Relaxed structures: Sr2NbPbO6

In Sr2NbPbO6, every Sr atom was replaced by Ca or Ba. Each began in the structure of Sr2NbPbO6, and the atoms and the lattice relaxed within its symmetry.

Ba2NbPbO6 (P4/mmm), unstable to distortion according to a learned potential, relaxed in PBEsol (VASP):
{"group": "P4/mmm", "cell": {"a": 4.219, "c": 8.594}, "sites": [["Ba", "2g", 0, 0, 0.2491], ["Nb", "1d", 0.5, 0.5, 0.5], ["O", "2e", 0, 0.5, 0.5], ["O", "2f", 0, 0.5, 0], ["O", "2h", 0.5, 0.5, 0.2765], ["Pb", "1c", 0.5, 0.5, 0]]}

Ba2NbPbO6 (P4/mmm), held on the lattice of Sr2NbPbO6, relaxed in PBEsol (VASP):
{"group": "P4/mmm", "cell": {"a": 4.166, "c": 8.428}, "sites": [["Ba", "2g", 0, 0, 0.2491], ["Nb", "1d", 0.5, 0.5, 0.5], ["O", "2e", 0, 0.5, 0.5], ["O", "2f", 0, 0.5, 0], ["O", "2h", 0.5, 0.5, 0.2734], ["Pb", "1c", 0.5, 0.5, 0]]}
